YInAlGaO6 (R3)

This crystal was built from InAlO3 (R3c; itself made from In2O3 by substitution) by replacing 50% of the Al by Ga in an ordered pattern, then replacing 50% of the In by Y in an ordered pattern.

How was it computed?
We optimised the atoms and lattice with plane-wave PBEsol in VASP, keeping the symmetry. We then ran the hybrid PBE0@PBE (GPAW) on the result. For comparison we relaxed it with the machine-learned potential MACE-MPA-0.

Computing times, on virtual CPUs of a shared Intel Xeon (Granite Rapids) server
Method | k-points | One run
PBEsol (VASP) | 6×6×6 | not given
r2SCAN (our DFT code) | 6×6×6 | 46 s on 1 CPU
PBE0@PBE (GPAW) | 3×3×3 | not given
MACE-MPA-0 | n/a | under 1 s on 1 CPU
One run is the wall time to compute the 10-atom cell from scratch, at fixed geometry with those k-points, plus any analysis of its bands, orbitals and charges, which differs between methods.

What does the calculation predict?
Band gap (eV): PBEsol gives 2.77, PBE0@PBE gives 5.22
Formation energy (eV/atom): PBEsol gives −2.575, MACE-MPA-0 gives −2.591
Volume per atom (Å³): PBEsol gives 10.69, MACE-MPA-0 gives 11.12
Mean static permittivity: PBEsol gives 16.2

In PBEsol the gap is indirect; the valence edge is mainly O p; the conduction edge is mainly In s and O s.

What is known of its stability?
At 0 K, PBEsol finds no imaginary vibration at the zone centre. Its PBEsol energy of mixing from In2AlGaO6 and Y2AlGaO6 in the R3 structure is +18 meV/atom.

Where are the atoms?
data_YInAlGaO6
_symmetry_space_group_name_H-M 'R3'
_symmetry_Int_Tables_number 146
_cell_length_a 5.278
_cell_length_b 5.278
_cell_length_c 13.292
_cell_angle_alpha 90
_cell_angle_beta 90
_cell_angle_gamma 120
loop_
_atom_site_label
_atom_site_fract_x
_atom_site_fract_y
_atom_site_fract_z
O1 0.273 0.3299 0.2436
O2 0.3528 0.0846 0.0747
Ga1 0 0 0.1465
Al1 0 0 0.6492
Y1 0 0 0.3789
In1 0 0 0.8704